Relaxed structures: Si

One point defect at a time was put into pure Si: Si vacancy; Si interstitial; N interstitial. The perfect cell has 32 atoms. Its lattice was held, and the atoms relaxed.

A neutral Si interstitial in Si (I41/amd), 32-atom cell, relaxed in PBEsol (VASP):
33
Lattice="4.7695 4.7695 -5.2865 -4.7695 4.7695 5.2865 4.7695 -4.7695 5.2865" pbc="T T T"
Si 4.795 2.36 -1.982
Si 2.386 2.381 -1.386
Si 2.391 7.056 -1.298
Si 2.403 4.688 -0.655
Si 4.747 -0.018 0.045
Si 4.823 2.38 0.519
Si 1.263 1.122 0.661
Si -0.369 2.754 0.661
Si 0.004 7.101 0.802
Si 7.011 2.352 1.465
Si 2.774 2.612 1.639
Si 7.236 -0.018 1.977
Si 2.349 4.894 2.019
Si 2.493 -0.187 2.219
Si 4.867 -0.006 2.62
Si -0.008 4.727 2.629
Si 0.004 -0.001 2.708
Si 4.778 -2.382 3.291
Si -0.003 2.376 3.318
Si 4.778 2.376 3.304
Si 2.427 -2.377 3.979
Si 2.345 2.381 4.041
Si -2.197 4.661 4.389
Si 2.261 4.806 4.589
Si 2.364 0.011 4.657
Si 4.542 4.38 4.969
Si 4.803 0.144 5.144
Si -0.004 0.016 5.254
Si 0.01 2.374 5.947
Si -2.367 2.407 6.563
Si 2.369 2.389 6.641
Si 2.374 0.02 7.238
Si 0.004 0.04 7.853

A neutral N interstitial in Si (I41/amd), 32-atom cell, relaxed in PBEsol (VASP):
33
Lattice="4.7695 4.7695 -5.2865 -4.7695 4.7695 5.2865 4.7695 -4.7695 5.2865" pbc="T T T"
Si 4.655 4.76 -2.448
Si 4.827 2.328 -1.982
Si 2.394 2.5 -1.516
Si 2.358 4.795 -0.661
Si 4.892 0.013 0.009
Si 4.716 4.765 0.068
Si 0.052 0.161 0.207
Si -0.008 7.267 0.648
N 1.882 0.503 0.661
Si 4.657 2.393 0.673
Si -0.184 2.568 0.661
Si 2.224 2.333 1.114
Si 2.372 7.032 1.313
Si 7.045 2.42 1.391
Si 7.129 0.027 1.983
Si 2.441 4.762 2.021
Si 2.289 -0.326 2.213
Si -0.003 4.748 2.507
Si 4.7 0.017 2.555
Si 4.742 -2.346 3.317
Si -0.039 2.413 3.291
Si 4.787 2.367 3.304
Si 2.374 2.353 3.746
Si 2.406 -2.382 4.102
Si -2.402 2.455 4.053
Si -2.059 4.865 4.395
Si 2.392 4.713 4.587
Si 2.333 0.081 4.685
Si 4.735 0.11 5.217
Si -0.011 2.396 5.947
Si 2.389 2.438 6.54
Si 2.303 0.051 7.209
Si 0.032 0.011 8.149
